Crystal record: SnGeBi4Te8 (Cm)

The starting structure is that of GeSb2Te4 (R3m), with half of the Ge replaced by Sn and Sb replaced by Bi in one ordered arrangement.

GPAW relaxed the cell in PBE+D3(BJ), with GPAW's PBE PAW data sets, plane waves to 550 eV, Gaussian smearing of 0.02 eV, D3(BJ) dispersion. That geometry also served for the hybrid PBE0@PBE (GPAW). A copy was also relaxed with the machine-learned potential SevenNet-l3i5+D3(BJ).

Computing times, on virtual CPUs of a shared server
Method | k-points | One run
PBE+D3(BJ) (GPAW) | 5×3×5 | 10 min on 8 CPUs
PBE0@PBE (GPAW) | 3×2×3 | 15 min on 6 CPUs
SevenNet-l3i5+D3(BJ) | n/a | under 1 s on 1 CPU
One run is the wall time to compute the 14-atom cell from scratch, at fixed geometry with those k-points, plus any analysis of its bands, orbitals and charges, which differs between methods.

The PBE0@PBE k-mesh misses a band edge, which was reached by a step of 0.25 eV along the PBE+D3(BJ) bands. Spin-orbit coupling is left out of the properties listed below, though the crystal holds Bi and Te.

Property | Method and value
Band gap (eV) | PBE0@PBE gives 0.61
Formation energy (eV/atom) | PBE+D3(BJ) gives −0.208, SevenNet-l3i5+D3(BJ) gives −0.230
Volume per atom (Å³) | PBE+D3(BJ) gives 32.32, SevenNet-l3i5+D3(BJ) gives 32.33
Bulk modulus (GPa) | SevenNet-l3i5+D3(BJ) gives 45

At 0 K, SevenNet-l3i5+D3(BJ) finds no imaginary vibration in a supercell of 28 atoms.

Monoclinic, Cm (No. 8), with a = 27.627 Å, b = 4.355 Å, c = 7.553 Å, β = 95.3°
Ge 2a (0.3517, 0, 0.782)
Sn 2a (0.8549, 0, 0.286)
Te 2a (0.2986, 0, 0.443), 2a (0.2070, 0, 0.069), 2a (0.0679, 0, 0.357), 2a (0.4323, 0, 0.142), 2a (0.8001, 0, 0.923), 2a (0.7066, 0, 0.569), 2a (0.5683, 0, 0.855), 2a (0.9315, 0, 0.647)
Bi 2a (0.6441, 0, 0.215), 2a (0.4958, 0, 0.500), 2a (0.1442, 0, 0.715), 2a (0.9971, 0, 0.999)